Crystal record: Pd4Fe3Pt5Co4Ni4 (I4mm)

This crystal was built from MnFe2CoNi (P4mm; itself made from Fe3Ni2 by substitution) by replacing Mn by Pd, then replacing 62.5% of the Fe by Pt in an ordered pattern.

How was it computed?
We optimised the atoms and lattice with plane-wave PBEsol, keeping the symmetry. For comparison we relaxed it with the machine-learned potential PET-OMat-S.

Computing times, on virtual CPUs of a shared Intel Xeon server
Method | k-points | One run
PBEsol | 9×9×9 | 5.7 min on 8 CPUs
r2SCAN | 9×9×9 | 2.6 min on 12 CPUs
PET-OMat-S | n/a | under 1 s on 1 CPU
One run is the wall time to compute the 20-atom cell from scratch, at fixed geometry with those k-points, plus any analysis of its bands, orbitals and charges, which differs between methods.

The spins were started parallel, and another order may lie lower.

Where are the atoms?
The crystal is tetragonal (I4mm). Its primitive cell in extended XYZ format, in Å:
20
Lattice="-2.6264 2.6264 0 -2.6264 -2.6264 0 2.6264 0 18.3659" pbc="T T T"
Pd 0 0 16.274
Pd -2.626 0 16.282
Pd -1.313 1.313 18.354
Pd -1.313 -1.313 18.354
Pt 0 0 2.082
Pt -2.626 0 2.064
Pt 0 0 5.66
Pt -2.626 0 9.189
Pt 0 0 12.716
Fe -2.626 0 5.69
Fe 0 0 9.188
Fe -2.626 0 12.703
Co -1.313 -1.313 7.423
Co -1.313 1.313 7.423
Co -1.313 -1.313 10.952
Co -1.313 1.313 10.952
Ni -1.313 -1.313 3.908
Ni -1.313 1.313 3.908
Ni -1.313 -1.313 14.453
Ni -1.313 1.313 14.453

What does the calculation predict?
Property | PBEsol | PET-OMat-S
Formation energy (eV/atom) | −0.052 | −0.071
Spin moment per atom (μB) | 1.00 | n/a
Volume per atom (Å³) | 12.67 | 13.18
Bulk modulus (GPa) | n/a | 182

It has no band gap in PBEsol, and the states at the Fermi level are mainly Ni d, Co d and Pd d. The force field EAM has no result, as it relaxes the crystal to another structure.

What is known of its stability?
At 0 K, PET-OMat-S finds no imaginary vibration in a supercell of 80 atoms. Its PBEsol energy of mixing from PdFe2CoNi and PdPt2CoNi in the P4mm structure is −16 meV/atom.